Relaxed structures: Bi5SbS4Te5

In Bi5SbS4Te5, every Bi atom was replaced by Sc, As or In. Each began in the structure of Bi5SbS4Te5, and the atoms and the lattice relaxed within its symmetry.

Sc5SbS4Te5 (P3m1), relaxed in rev-vdW-DF2 (VASP):
{"group": "P3m1", "cell": {"a": 3.96, "c": 29.0}, "sites": [["S", "1b", "1/3", "2/3", 0.2292], ["S", "1c", "2/3", "1/3", 0.4395], ["S", "1c", "2/3", "1/3", 0.6573], ["S", "1c", "2/3", "1/3", 0.8923], ["Sb", "1a", 0, 0, 0.7233], ["Sc", "1a", 0, 0, 0.9298], ["Sc", "1b", "1/3", "2/3", 0.4039], ["Sc", "1b", "1/3", "2/3", 0.6064], ["Sc", "1c", "2/3", "1/3", 0.0651], ["Sc", "1c", "2/3", "1/3", 0.2658], ["Te", "1a", 0, 0, 0.1211], ["Te", "1a", 0, 0, 0.3344], ["Te", "1a", 0, 0, 0.5481], ["Te", "1b", "1/3", "2/3", 0.7865], ["Te", "1b", "1/3", "2/3", 0.9975]]}

As5SbS4Te5 (P3m1), unstable to distortion according to a learned potential, relaxed in rev-vdW-DF2 (VASP):
{"group": "P3m1", "cell": {"a": 3.943, "c": 27.903}, "sites": [["As", "1a", 0, 0, 0.93], ["As", "1b", "1/3", "2/3", 0.4034], ["As", "1b", "1/3", "2/3", 0.6025], ["As", "1c", "2/3", "1/3", 0.0677], ["As", "1c", "2/3", "1/3", 0.2664], ["S", "1b", "1/3", "2/3", 0.2218], ["S", "1c", "2/3", "1/3", 0.4479], ["S", "1c", "2/3", "1/3", 0.6594], ["S", "1c", "2/3", "1/3", 0.8859], ["Sb", "1a", 0, 0, 0.7227], ["Te", "1a", 0, 0, 0.1273], ["Te", "1a", 0, 0, 0.3346], ["Te", "1a", 0, 0, 0.5439], ["Te", "1b", "1/3", "2/3", 0.7895], ["Te", "1b", "1/3", "2/3", 0.997]]}

In5SbS4Te5 (P3m1), relaxed in rev-vdW-DF2 (VASP):
{"group": "P3m1", "cell": {"a": 4.062, "c": 28.735}, "sites": [["In", "1a", 0, 0, 0.9251], ["In", "1b", "1/3", "2/3", 0.4062], ["In", "1b", "1/3", "2/3", 0.6065], ["In", "1c", "2/3", "1/3", 0.0664], ["In", "1c", "2/3", "1/3", 0.2637], ["S", "1b", "1/3", "2/3", 0.2228], ["S", "1c", "2/3", "1/3", 0.4468], ["S", "1c", "2/3", "1/3", 0.6632], ["S", "1c", "2/3", "1/3", 0.8836], ["Sb", "1a", 0, 0, 0.725], ["Te", "1a", 0, 0, 0.1236], ["Te", "1a", 0, 0, 0.3347], ["Te", "1a", 0, 0, 0.5487], ["Te", "1b", "1/3", "2/3", 0.7876], ["Te", "1b", "1/3", "2/3", 0.996]]}

In5SbS4Te5 (P3m1), held on the lattice of Bi5SbS4Te5, relaxed in r2SCAN+D3(BJ) (VASP):
{"group": "P3m1", "cell": {"a": 4.211, "c": 29.665}, "sites": [["In", "1a", 0, 0, 0.9292], ["In", "1b", "1/3", "2/3", 0.3976], ["In", "1b", "1/3", "2/3", 0.6136], ["In", "1c", "2/3", "1/3", 0.0649], ["In", "1c", "2/3", "1/3", 0.2612], ["S", "1b", "1/3", "2/3", 0.2252], ["S", "1c", "2/3", "1/3", 0.4331], ["S", "1c", "2/3", "1/3", 0.6691], ["S", "1c", "2/3", "1/3", 0.893], ["Sb", "1a", 0, 0, 0.7257], ["Te", "1a", 0, 0, 0.1158], ["Te", "1a", 0, 0, 0.3291], ["Te", "1a", 0, 0, 0.5626], ["Te", "1b", "1/3", "2/3", 0.7835], ["Te", "1b", "1/3", "2/3", 0.9966]]}

In5SbS4Te5 (P3m1), held on the lattice of Bi5SbS4Te5, relaxed in rev-vdW-DF2 (VASP):
{"group": "P3m1", "cell": {"a": 4.235, "c": 29.248}, "sites": [["In", "1a", 0, 0, 0.9283], ["In", "1b", "1/3", "2/3", 0.4018], ["In", "1b", "1/3", "2/3", 0.6088], ["In", "1c", "2/3", "1/3", 0.0671], ["In", "1c", "2/3", "1/3", 0.2625], ["S", "1b", "1/3", "2/3", 0.2245], ["S", "1c", "2/3", "1/3", 0.4391], ["S", "1c", "2/3", "1/3", 0.6656], ["S", "1c", "2/3", "1/3", 0.8903], ["Sb", "1a", 0, 0, 0.7234], ["Te", "1a", 0, 0, 0.1202], ["Te", "1a", 0, 0, 0.3318], ["Te", "1a", 0, 0, 0.5559], ["Te", "1b", "1/3", "2/3", 0.7829], ["Te", "1b", "1/3", "2/3", 0.9976]]}
